Relaxed structures: TaRh2

Films of TaRh2 were cut with (001) or (010) faces. Each has the bulk's composition, and bare surfaces. The in-plane lattice was held at the bulk's, and all atoms relaxed.

TaRh2 (Cmcm), relaxed in r2SCAN+D3(BJ)-ATM+SOC:
{"group": "Cmcm", "cell": {"a": 3.795, "b": 12.003, "c": 3.927}, "sites": [["Rh", "4c", 0, 0.2507, 0.25], ["Rh", "4c", 0, 0.4195, 0.75], ["Ta", "4c", 0, 0.0977, 0.75]]}

The (001) surface of TaRh2 (Cmcm), 9.7 Å film, relaxed in r2SCAN:
15
Lattice="6.3085 0.0138 0 -1.1533 3.6223 0 0 0 20.7966" pbc="T T F"
Rh 4.925 1.568 6.498
Rh 2.19 2.692 6.483
Ta 1.11 0.353 6.616
Rh 0.375 2.114 8.447
Ta 4 3.268 8.381
Rh 2.843 0.905 8.49
Ta 1.104 0.352 10.398
Rh 4.834 1.539 10.398
Rh 2.315 2.732 10.398
Rh 2.843 0.905 12.307
Rh 0.375 2.114 12.35
Ta 4 3.268 12.415
Ta 1.11 0.353 14.181
Rh 4.925 1.568 14.298
Rh 2.19 2.692 14.314

The (001) surface of TaRh2 (Cmcm), 9.7 Å film, relaxed in PBEsol:
15
Lattice="6.268 0 0 -1.1538 3.6239 0 0 0 20.7966" pbc="T T F"
Rh 4.867 1.549 6.544
Rh 2.19 2.693 6.525
Ta 1.097 0.349 6.633
Ta 3.981 3.263 8.399
Rh 2.814 0.896 8.505
Rh 0.376 2.115 8.457
Ta 1.088 0.346 10.398
Rh 4.791 1.525 10.398
Rh 2.301 2.728 10.398
Rh 2.814 0.896 12.291
Rh 0.376 2.115 12.34
Ta 3.981 3.263 12.398
Ta 1.097 0.349 14.164
Rh 4.867 1.549 14.252
Rh 2.19 2.693 14.271

The (001) surface of TaRh2 (Cmcm), 9.7 Å film, relaxed in r2SCAN+D3(BJ)-ATM+SOC:
15
Lattice="6.2942 0.0129 0 -1.1512 3.6158 0 0 0 20.7966" pbc="T T F"
Rh 4.913 1.564 6.5
Rh 2.187 2.687 6.484
Ta 1.103 0.351 6.614
Ta 3.995 3.263 8.386
Rh 2.839 0.904 8.49
Rh 0.372 2.11 8.452
Ta 1.098 0.35 10.398
Rh 4.821 1.535 10.398
Rh 2.308 2.726 10.398
Rh 2.839 0.904 12.306
Rh 0.372 2.11 12.345
Ta 3.995 3.263 12.411
Ta 1.103 0.351 14.183
Rh 4.913 1.564 14.297
Rh 2.187 2.687 14.313

The (010) surface of TaRh2 (Cmcm), 11.9 Å film, relaxed in r2SCAN:
12
Lattice="3.9326 0 0 0 3.8015 0 0 0 23.0063" pbc="T T F"
Rh 2.949 1.901 6.472
Ta 0.983 0 6.722
Rh 2.949 0 8.486
Rh 0.983 1.901 8.475
Ta 2.949 1.901 10.335
Rh 0.983 0 10.542
Rh 2.949 0 12.465
Ta 0.983 1.901 12.671
Rh 0.983 0 14.52
Rh 2.949 1.901 14.531
Ta 2.949 0 16.284
Rh 0.983 1.901 16.535

The (010) surface of TaRh2 (Cmcm), 11.9 Å film, relaxed in PBEsol:
12
Lattice="3.8984 0 0 0 3.8032 0 0 0 23.0063" pbc="T T F"
Rh 2.924 1.902 6.524
Ta 0.975 0 6.737
Rh 2.924 0 8.502
Rh 0.975 1.902 8.504
Ta 2.924 1.902 10.353
Rh 0.975 0 10.54
Rh 2.924 0 12.466
Ta 0.975 1.902 12.653
Rh 0.975 0 14.504
Rh 2.924 1.902 14.502
Ta 2.924 0 16.269
Rh 0.975 1.902 16.482

The (010) surface of TaRh2 (Cmcm), 11.9 Å film, relaxed in r2SCAN+D3(BJ)-ATM+SOC:
12
Lattice="3.9274 0 0 0 3.7946 0 0 0 23.0063" pbc="T T F"
Rh 2.946 1.897 6.481
Ta 0.982 0 6.726
Rh 2.946 0 8.494
Rh 0.982 1.897 8.483
Ta 2.946 1.897 10.34
Rh 0.982 0 10.544
Rh 2.946 0 12.462
Ta 0.982 1.897 12.666
Rh 0.982 0 14.512
Rh 2.946 1.897 14.523
Ta 2.946 0 16.28
Rh 0.982 1.897 16.526
